Relaxed structures: HfSiO4

The amount of P in HfSiO4 was varied, by putting it in place of one O atom (next to 1 Si) in cells of 24, 12 and 6 atoms. In each cell the atoms and the lattice relaxed.

P substituting for O (next to 1 Si) in HfSiO4 (Cmmm), 6.25% P, spin-polarized, relaxed in PBEsol:
{"group": "Imm2", "cell": {"a": 6.499, "b": 12.068, "c": 6.524}, "sites": [["Hf", "4d", 0, 0.1378, 0.0476], ["Hf", "4d", 0, 0.3766, 0.9871], ["O", "2a", 0, 0, 0.216], ["O", "2b", 0, 0.5, 0.2189], ["O", "2b", 0, 0.5, 0.7767], ["O", "4d", 0, 0.2466, 0.7828], ["O", "4d", 0, 0.273, 0.2287], ["O", "8e", 0.1784, 0.1347, 0.4711], ["O", "8e", 0.1791, 0.377, 0.5135], ["P", "2a", 0, 0, 0.78], ["Si", "2a", 0, 0, 0.4659], ["Si", "2b", 0, 0.5, 0.4969], ["Si", "4d", 0, 0.254, 0.5073]]}

P substituting for O (next to 1 Si) in HfSiO4 (Cmmm), 12.5% P, spin-polarized, relaxed in PBEsol:
12
Lattice="-4.9235 -2.9989 0.3644 4.9235 -2.9989 -0.3644 -0.3633 -2.9989 4.9236" pbc="T T T"
O -0.709 -4.498 0.709
P -1.268 -1.499 1.268
O 1.394 -2.837 1.542
O -3.529 -3.161 1.906
Si 2.094 -4.498 2.465
Si -2.914 -4.498 2.915
O -1.905 -5.836 3.53
O -1.905 -3.161 3.53
O 0.813 -7.497 3.747
O 0.904 -4.498 3.656
Hf -0.22 -6.009 4.781
Hf -5.144 -5.986 5.145

P substituting for O (next to 1 Si) in HfSiO4 (Cmmm), 25% P, spin-polarized, relaxed in PBEsol:
6
Lattice="0 -2.8298 0 -5.0463 0 0.4578 0.4567 0 -5.0464" pbc="T T T"
P -0.807 -1.415 -3.782
O -3.207 0 -3.041
Si -2.462 -1.415 -2.127
O -1.548 0 -1.382
O -3.699 -1.415 -0.89
Hf -4.797 0 0.208
